Computed properties of Hf3Zr4Si (Pmm2)

This crystal was modelled from Hf3Zr4Sn (Pmm2; itself made from HfZr by substitution) by replacing Sn by Si.

Structure relaxed by PBE in the program VASP. Also run on that structure: r2SCAN+rVV10 (VASP). Relaxed separately: the machine-learned potential MACE-MPA-0.

Computing times, on virtual CPUs of a shared server
Method | k-points | One run
PBE (VASP) | 12×4×7 | 4.9 min on 2 CPUs
r2SCAN+rVV10 (VASP) | 12×4×7 | 6.5 min on 6 CPUs
MACE-MPA-0 | n/a | under 1 s on 1 CPU
One run is the wall time to compute the 8-atom cell from scratch, at fixed geometry with those k-points, plus any analysis of its bands, orbitals and charges, which differs between methods.

A machine-learned potential finds that this structure, once disturbed, distorts and gains at least 80 meV per atom. The density of states is a broadened average over interpolated bands, and can be 20% or more from the value at the Fermi level itself.

data_Hf3Zr4Si
_symmetry_space_group_name_H-M 'Pmm2'
_symmetry_Int_Tables_number 25
_cell_length_a 3.231
_cell_length_b 9.891
_cell_length_c 5.432
_cell_angle_alpha 90
_cell_angle_beta 90
_cell_angle_gamma 90
loop_
_atom_site_label
_atom_site_fract_x
_atom_site_fract_y
_atom_site_fract_z
Zr1 0.5 0.2499 0.9988
Zr2 0 0.2309 0.5179
Si1 0.5 0 0.6821
Hf1 0 0.5 0.1604
Hf2 0 0 0.1491
Hf3 0.5 0.5 0.6418

Property | PBE | MACE-MPA-0 | r2SCAN+rVV10
Formation energy (eV/atom) | −0.089 | −0.105 | n/a
Volume per atom (Å³) | 21.70 | 21.49 | n/a
Density of states at E_F (states/eV per atom) | 1.04 | n/a | 0.93

It has no band gap in PBE, and the states at the Fermi level are mainly Zr d and Hf d.

At 0 K, MACE-MPA-0 finds it unstable against strain.